Relaxed structures: YTaO4

One point defect at a time was put into YTaO4: Ta vacancy; Li interstitial. The perfect cell has 24 atoms. Its lattice was held, and the atoms relaxed.

A neutral Li interstitial in YTaO4 (P2/c), 24-atom cell, spin-polarized, relaxed in PBE (VASP):
25
Lattice="4.5474 0 5.3012 -5.148 5.5393 -0.0002 -5.148 -5.5393 -0.0002" pbc="T T T"
O -3.711 -3.256 0.082
O -3.793 2.398 0.053
O -3.93 -0.545 0.446
O -9.055 -0.502 0.586
Ta -2.751 -1.76 1.308
Y -5.298 1.189 1.325
Y -0.15 1.219 1.325
Ta -2.697 3.78 1.342
O -1.541 -0.502 2.064
O -6.666 -0.545 2.204
O -1.655 -3.142 2.597
O -1.737 2.283 2.569
O -4.07 -2.395 2.662
O -3.982 3.278 2.824
O -4.228 0.484 3.149
O 0.911 0.488 3.241
Y -0.594 -1.275 3.922
Ta -3.024 -3.745 3.976
Y -5.455 -1.275 4.029
Li 2.124 -0.808 3.976
Ta -3.024 1.694 3.976
O 3.336 0.488 4.711
O -1.821 0.484 4.802
O -2.067 3.278 5.127
O -1.979 -2.395 5.289
